Relaxed structures: Li2MgMn3O8

One point defect at a time was put into Li2MgMn3O8: Mn-on-Li antisite; F interstitial. The perfect cell has 28 atoms. Its lattice was held, and the atoms relaxed.

A neutral Mn-on-Li antisite in Li2MgMn3O8 (R-3m), 28-atom cell, spin-polarized, relaxed in PBE:
28
Lattice="2.8847 -4.9964 0 2.8847 4.9964 0 0 -3.3309 9.7857" pbc="T T T"
Mn 2.885 0.017 0.04
Mn 1.457 2.49 0.04
Mn 4.312 2.49 0.04
O 2.885 -1.665 1.027
O 1.563 0.902 1.073
O 4.206 0.902 1.073
O 2.885 3.192 1.073
Li 2.885 -4.996 1.766
Mg 2.885 1.665 2.472
Li 2.885 -1.665 3.209
O 1.316 -2.571 3.847
O 4.453 -2.571 3.847
O 2.885 0.146 3.847
O 2.885 -4.996 3.858
Mn 2.885 -6.65 4.878
Mn 1.452 -4.169 4.878
Mn 4.317 -4.169 4.878
O 2.885 -3.478 5.944
O 1.315 -0.759 5.944
O 4.454 -0.759 5.944
O 2.885 1.665 5.944
Li 2.885 -1.665 6.506
Mg 2.885 -4.996 7.313
Mn 2.885 1.665 7.962
O 2.885 -6.516 8.714
O 1.569 -4.237 8.714
O 4.2 -4.237 8.714
O 2.885 -1.665 8.783

A neutral F interstitial in Li2MgMn3O8 (R-3m), 28-atom cell, spin-polarized, relaxed in PBE:
{"group": "C2", "cell": {"a": 9.993, "b": 5.769, "c": 10.337, "beta": 108.8}, "sites": [["F", "2a", 0, 0.2531, 0], ["Li", "4c", 0.1836, 0.2522, 0.0843], ["Li", "4c", 0.192, 0.7523, 0.571], ["Mg", "2a", 0, 0.7515, 0], ["Mg", "2b", 0, 0.2522, 0.5], ["Mn", "4c", 0.0021, 0.5035, 0.743], ["Mn", "4c", 0.0022, 0.0009, 0.7431], ["Mn", "4c", 0.2497, 0.2524, 0.736], ["O", "4c", 0.1039, 0.2522, 0.3603], ["O", "4c", 0.105, 0.7521, 0.8533], ["O", "4c", 0.1133, 0.7523, 0.3652], ["O", "4c", 0.1232, 0.4847, 0.635], ["O", "4c", 0.1233, 0.0199, 0.635], ["O", "4c", 0.1238, 0.2523, 0.8391], ["O", "4c", 0.1282, 0.9687, 0.1597], ["O", "4c", 0.1284, 0.5357, 0.16]]}
